Trigonal Nb3CN2 from first principles

The starting structure is that of NbN (Fm-3m), with 1/3 of the N replaced by C in one ordered arrangement.

Method
PBE: plane-wave DFT (VASP), gave the structure
PET-OMat-S: machine-learned potential, relaxed for itself

Computing times, on virtual CPUs of a shared server
Method | k-points | One run
PBE (VASP) | 13×13×5 | 2 min on 1 CPU
r2SCAN (VASP) | 13×13×5 | 4.5 min on 2 CPUs
PET-OMat-S | n/a | under 1 s on 1 CPU
One run is the wall time to compute the 6-atom cell from scratch, at fixed geometry with those k-points, plus any analysis of its bands, orbitals and charges, which differs between methods.

A machine-learned potential finds that this structure, once disturbed, distorts and gains at least 21 meV per atom. The density of states is a broadened average over interpolated bands, and can be 20% or more from the value at the Fermi level itself. The formation energy's elemental references include diamond-cubic C.

Structure
Trigonal, P-3m1 (No. 164), with a = 3.134 Å, c = 7.733 Å
C 1a (0, 0, 0)
N 2d (2/3, 1/3, 0.335)
Nb 2d (1/3, 2/3, 0.161), 1b (0, 0, 1/2)

Properties
Property | PBE | PET-OMat-S
Formation energy (eV/atom) | −0.887 | −0.802
Volume per atom (Å³) | 10.97 | 11.22
Bulk modulus (GPa) | n/a | 277
Density of states at E_F (states/eV per atom) | 0.45 | n/a

It has no band gap in PBE, and the states at the Fermi level are mainly Nb d.

Stability
At 0 K, PET-OMat-S finds it unstable, with imaginary vibration in a supercell of 24 atoms (down to 222i cm⁻¹).